Relaxed structures: CdS

Films of CdS with (110) faces were cut to different thicknesses. Each has the bulk's composition, and bare surfaces. The in-plane lattice was held at the bulk's, and all atoms relaxed.

The (110) surface of CdS (F-43m), 4.2 Å film, relaxed in PBE (GPAW):
4
Lattice="5.9159 0 0 0 4.1832 0 0 0 15.0916" pbc="T T F"
S 1.693 0 6.332
Cd 2.744 2.092 7.185
Cd 5.702 0 7.907
S 4.651 2.092 8.759

The (110) surface of CdS (F-43m), 8.4 Å film, relaxed in PBE (GPAW):
8
Lattice="5.9159 0 0 0 4.1832 0 0 0 19.2748" pbc="T T F"
S 1.528 0 6.334
Cd 2.693 2.092 6.99
Cd 0.105 0 8.422
S 4.549 2.092 8.675
S 1.591 0 10.6
Cd 3.063 2.092 10.853
Cd 5.651 0 12.285
S 4.486 2.092 12.941

The (110) surface of CdS (F-43m), 12.5 Å film, relaxed in PBE (GPAW):
12
Lattice="5.9159 0 0 0 4.1832 0 0 0 23.4579" pbc="T T F"
S 1.474 0 6.343
Cd 2.651 2.092 6.962
Cd 0.083 0 8.464
S 4.521 2.092 8.636
S 1.547 0 10.626
Cd 3.035 2.092 10.755
Cd 0.077 0 12.703
S 4.505 2.092 12.832
S 1.563 0 14.822
Cd 3.041 2.092 14.994
Cd 5.609 0 16.496
S 4.432 2.092 17.115

The (110) surface of CdS (F-43m), 16.7 Å film, relaxed in PBE (GPAW):
16
Lattice="5.9159 0 0 0 4.1832 0 0 0 27.6411" pbc="T T F"
S 1.451 0 6.344
Cd 2.631 2.092 6.953
Cd 0.067 0 8.471
S 4.502 2.092 8.625
S 1.523 0 10.637
Cd 3.01 2.092 10.733
Cd 0.065 0 12.737
S 4.499 2.092 12.801
S 1.541 0 14.84
Cd 3.023 2.092 14.904
Cd 0.052 0 16.908
S 4.481 2.092 17.004
S 1.545 0 19.016
Cd 3.025 2.092 19.17
Cd 5.589 0 20.688
S 4.409 2.092 21.297
